Relaxed structures: Mg3Pd

One point defect at a time was put into Mg3Pd: Pd vacancy; O interstitial. The perfect cell has 24 atoms. Its lattice was held, and the atoms relaxed.

Mg3Pd (P63cm), relaxed in LDA (our DFT code) (doubtful: the k-mesh, or the interpolation on it, may be too coarse):
{"group": "P6_3cm", "cell": {"a": 7.876, "c": 8.165}, "sites": [["Mg", "2a", 0, 0, 0.4983], ["Mg", "4b", "1/3", "2/3", 0.1138], ["Mg", "6c", 0, 0.283, 0.2388], ["Mg", "6c", 0, 0.3753, 0.8956], ["Pd", "6c", 0, 0.3277, 0.5677]]}

A neutral Pd vacancy in Mg3Pd (P63cm), 24-atom cell, relaxed in r2SCAN (our DFT code) (doubtful: the k-mesh, or the interpolation on it, may be too coarse):
23
Lattice="8.0081 0 0 -4.004 6.9352 0 0 0 8.2911" pbc="T T T"
Pd 5.4 0 0.536
Pd 1.314 2.26 0.542
Pd -2.69 4.675 0.542
Mg 3.997 2.3 0.999
Mg -0.007 4.635 0.999
Mg 2.198 0 1.987
Mg -1.043 1.83 1.982
Mg 2.961 5.105 1.982
Mg 1.452 2.765 3.217
Mg 5.456 4.17 3.217
Mg 5.067 0 3.263
Mg 0.102 0 4.264
Pd 6.683 2.282 4.728
Pd 2.679 4.653 4.728
Mg 3.944 2.227 5.062
Mg -0.06 4.708 5.062
Mg 5.793 0 6.127
Mg 1.093 2.143 6.134
Mg 5.097 4.792 6.134
Mg 2.991 0 7.411
Mg 6.488 2.578 7.48
Mg 2.484 4.357 7.48
Mg 0.041 0 8.127

A neutral Pd vacancy in Mg3Pd (P63cm), 24-atom cell, relaxed in PBEsol (VASP) (doubtful: the k-mesh, or the interpolation on it, may be too coarse):
23
Lattice="7.9824 0 0 -3.9912 6.913 0 0 0 8.265" pbc="T T T"
Pd 5.388 0 0.536
Pd 1.306 2.252 0.544
Pd -2.685 4.661 0.544
Mg 3.984 2.294 0.973
Mg -0.008 4.619 0.973
Mg 2.198 0 1.984
Mg -1.046 1.833 1.979
Mg 2.945 5.08 1.979
Mg 1.442 2.754 3.208
Mg 5.433 4.159 3.208
Mg 5.055 0 3.254
Mg 0.109 0 4.258
Pd 6.664 2.272 4.713
Pd 2.673 4.641 4.713
Mg 3.93 2.217 5.045
Mg -0.061 4.696 5.045
Mg 5.767 0 6.109
Mg 1.094 2.148 6.118
Mg 5.086 4.765 6.118
Mg 2.977 0 7.385
Mg 6.471 2.562 7.458
Mg 2.48 4.351 7.458
Mg 0.041 0 8.115

A neutral Pd vacancy in Mg3Pd (P63cm), 24-atom cell, relaxed in LDA (our DFT code) (doubtful: the k-mesh, or the interpolation on it, may be too coarse):
23
Lattice="7.8762 0 0 -3.9381 6.821 0 0 0 8.1647" pbc="T T T"
Pd 5.314 0 0.533
Pd 1.29 2.224 0.54
Pd -2.648 4.597 0.54
Mg 3.931 2.262 0.95
Mg -0.007 4.559 0.95
Mg 2.181 0 1.96
Mg -1.04 1.823 1.954
Mg 2.898 4.998 1.954
Mg 4.999 0 3.217
Mg 1.416 2.711 3.173
Mg 5.354 4.11 3.173
Mg 0.106 0 4.203
Pd 6.575 2.243 4.654
Pd 2.637 4.578 4.654
Mg 3.879 2.188 4.977
Mg -0.059 4.633 4.977
Mg 5.691 0 6.037
Mg 1.081 2.119 6.045
Mg 5.019 4.702 6.045
Mg 2.936 0 7.297
Mg 6.387 2.526 7.365
Mg 2.449 4.295 7.365
Mg 0.04 0 8.034

A neutral O interstitial in Mg3Pd (P63cm), 24-atom cell, relaxed in r2SCAN (our DFT code) (doubtful: the k-mesh, or the interpolation on it, may be too coarse):
25
Lattice="8.0081 0 0 -4.004 6.9352 0 0 0 8.2911" pbc="T T T"
Pd 5.417 0.082 0.448
Pd 1.257 2.215 0.487
Pd -2.702 4.683 0.574
Mg 3.961 2.327 0.974
Mg 0.004 4.623 1.186
Mg 2.004 0.037 2.035
Mg 6.923 1.778 2.043
Mg 2.872 5.181 2.023
O 1.06 4.795 2.934
Mg 0.845 6.872 3.146
Mg 1.554 2.775 3.166
Mg 5.388 4.245 3.261
Mg 0.02 0.023 4.341
Mg 0.04 4.624 4.749
Pd -1.321 2.302 4.771
Pd -1.346 6.919 4.783
Pd 2.86 4.591 4.889
Mg 4.022 2.241 5.095
Mg 1.202 2.091 6.075
Mg -2.763 4.826 6.12
Mg 1.616 6.915 6.071
Mg -1.418 2.594 7.515
Mg 2.427 4.384 7.494
Mg -1.021 6.858 7.504
Mg 4.002 6.902 8.033

A neutral O interstitial in Mg3Pd (P63cm), 24-atom cell, relaxed in PBEsol (VASP) (doubtful: the k-mesh, or the interpolation on it, may be too coarse):
25
Lattice="7.9824 0 0 -3.9912 6.913 0 0 0 8.265" pbc="T T T"
Pd 5.402 0.073 0.454
Pd 1.252 2.208 0.491
Pd -2.691 4.672 0.575
Mg 3.949 2.32 0.925
Mg 0.004 4.609 1.177
Mg 2.024 0.031 2.025
Mg 6.895 1.79 2.029
Mg 2.867 5.149 2.012
O 1.054 4.776 2.938
Mg 0.854 6.868 3.148
Mg 1.55 2.747 3.165
Mg 5.371 4.224 3.253
Mg 0.017 0.019 4.31
Pd -1.317 2.282 4.748
Mg 0.032 4.611 4.761
Pd -1.353 6.91 4.76
Pd 2.843 4.585 4.853
Mg 4.008 2.242 5.113
Mg 1.196 2.073 6.06
Mg -2.766 4.818 6.105
Mg 1.621 6.898 6.054
Mg -1.402 2.597 7.481
Mg 2.399 4.378 7.462
Mg -1.015 6.818 7.47
Mg 3.99 6.881 8.034

A neutral O interstitial in Mg3Pd (P63cm), 24-atom cell, relaxed in LDA (our DFT code) (doubtful: the k-mesh, or the interpolation on it, may be too coarse):
25
Lattice="7.8762 0 0 -3.9381 6.821 0 0 0 8.1647" pbc="T T T"
Pd 5.33 0.073 0.449
Pd 1.236 2.179 0.486
Pd -2.652 4.608 0.572
Mg 3.896 2.291 0.906
Mg 0.007 4.548 1.155
Mg 2.005 0.035 2.002
Mg 6.793 1.774 2.006
Mg 2.83 5.07 1.988
O 1.036 4.708 2.904
Mg 1.514 2.707 3.129
Mg 0.845 6.768 3.108
Mg 5.308 4.182 3.218
Mg 0.016 0.02 4.26
Pd -1.297 2.253 4.691
Mg 0.034 4.55 4.708
Pd -1.336 6.814 4.703
Pd 2.803 4.525 4.795
Mg 3.955 2.211 5.02
Mg 1.187 2.046 5.987
Mg -2.731 4.749 6.035
Mg 1.596 6.81 5.98
Mg -1.38 2.56 7.391
Mg 2.367 4.324 7.373
Mg -1.004 6.728 7.381
Mg 3.937 6.789 7.95
